Relaxed structures: CdSiAs2

In CdSiAs2, a fraction x of the As atoms was replaced by Sb. Every composition used one cell of 8 atoms with 4 of these sites, and the atoms and the lattice relaxed.

CdSiAs2 (I-42d), relaxed in mBEEF (VASP):
{"group": "I-42d", "cell": {"a": 5.909, "c": 10.965}, "sites": [["As", "8d", 0.2086, 0.75, 0.625], ["Cd", "4a", 0, 0, 0], ["Si", "4b", 0, 0, 0.5]]}

CdSiAs2 (I-42d), relaxed in LDA (SIESTA):
{"group": "I-42d", "cell": {"a": 5.846, "c": 10.95}, "sites": [["As", "8d", 0.2155, 0.75, 0.625], ["Cd", "4a", 0, 0, 0], ["Si", "4b", 0, 0, 0.5]]}

Cd2Si2SbAs3 (C2), relaxed in PBEsol (VASP):
{"group": "C2", "cell": {"a": 12.635, "b": 5.961, "c": 6.025, "beta": 117.36}, "sites": [["As", "2a", 0, 0.4061, 0], ["As", "4c", 0.2498, 0.8715, 0.2119], ["Cd", "4c", 0.131, 0.1392, 0.3697], ["Sb", "2b", 0, 0.8443, 0.5], ["Si", "4c", 0.1294, 0.6141, 0.8907]]}

Cd2Si2SbAs3 (C2), relaxed in r2SCAN (VASP):
{"group": "C2", "cell": {"a": 12.635, "b": 5.998, "c": 6.068, "beta": 117.54}, "sites": [["As", "2a", 0, 0.4096, 0], ["As", "4c", 0.2499, 0.8714, 0.2086], ["Cd", "4c", 0.1307, 0.139, 0.3694], ["Sb", "2b", 0, 0.8414, 0.5], ["Si", "4c", 0.1297, 0.6141, 0.8912]]}

CdSiSbAs (I212121), relaxed in PBEsol (VASP):
{"group": "I2_12_12_1", "cell": {"a": 6.032, "b": 6.155, "c": 11.515}, "sites": [["As", "4b", 0.25, 0.4609, 0], ["Cd", "4c", 0, 0.25, 0.6133], ["Sb", "4a", 0.225, 0, 0.25], ["Si", "4c", 0, 0.25, 0.1159]]}

CdSiSbAs (I212121), relaxed in mBEEF (VASP):
{"group": "I2_12_12_1", "cell": {"a": 6.051, "b": 6.18, "c": 11.514}, "sites": [["As", "4b", 0.25, 0.4579, 0], ["Cd", "4c", 0, 0.25, 0.6167], ["Sb", "4a", 0.2207, 0, 0.25], ["Si", "4c", 0, 0.25, 0.115]]}

CdSiSbAs (I212121), relaxed in LDA (SIESTA):
{"group": "I2_12_12_1", "cell": {"a": 5.993, "b": 6.112, "c": 11.465}, "sites": [["As", "4b", 0.25, 0.4629, 0], ["Cd", "4c", 0, 0.25, 0.6123], ["Sb", "4a", 0.228, 0, 0.25], ["Si", "4c", 0, 0.25, 0.1169]]}

Cd2Si2Sb3As (C2), relaxed in PBEsol (VASP):
{"group": "C2", "cell": {"a": 13.185, "b": 6.227, "c": 6.17, "beta": 116.91}, "sites": [["As", "2b", 0, 0.1567, 0.5], ["Cd", "4c", 0.1193, 0.8895, 0.8587], ["Sb", "2a", 0, 0.592, 0], ["Sb", "4c", 0.2494, 0.6229, 0.724], ["Si", "4c", 0.1203, 0.3633, 0.3831]]}

CdSiSb2 (I-42d), relaxed in PBEsol (VASP):
{"group": "I-42d", "cell": {"a": 6.299, "c": 12.04}, "sites": [["Cd", "4a", 0, 0, 0], ["Sb", "8d", 0.2237, 0.75, 0.625], ["Si", "4b", 0, 0, 0.5]]}

CdSiSb2 (I-42d), relaxed in mBEEF (VASP):
{"group": "I-42d", "cell": {"a": 6.31, "c": 12.058}, "sites": [["Cd", "4a", 0, 0, 0], ["Sb", "8d", 0.222, 0.75, 0.625], ["Si", "4b", 0, 0, 0.5]]}

CdSiSb2 (I-42d), relaxed in LDA (SIESTA):
{"group": "I-42d", "cell": {"a": 6.257, "c": 11.974}, "sites": [["Cd", "4a", 0, 0, 0], ["Sb", "8d", 0.2256, 0.75, 0.625], ["Si", "4b", 0, 0, 0.5]]}
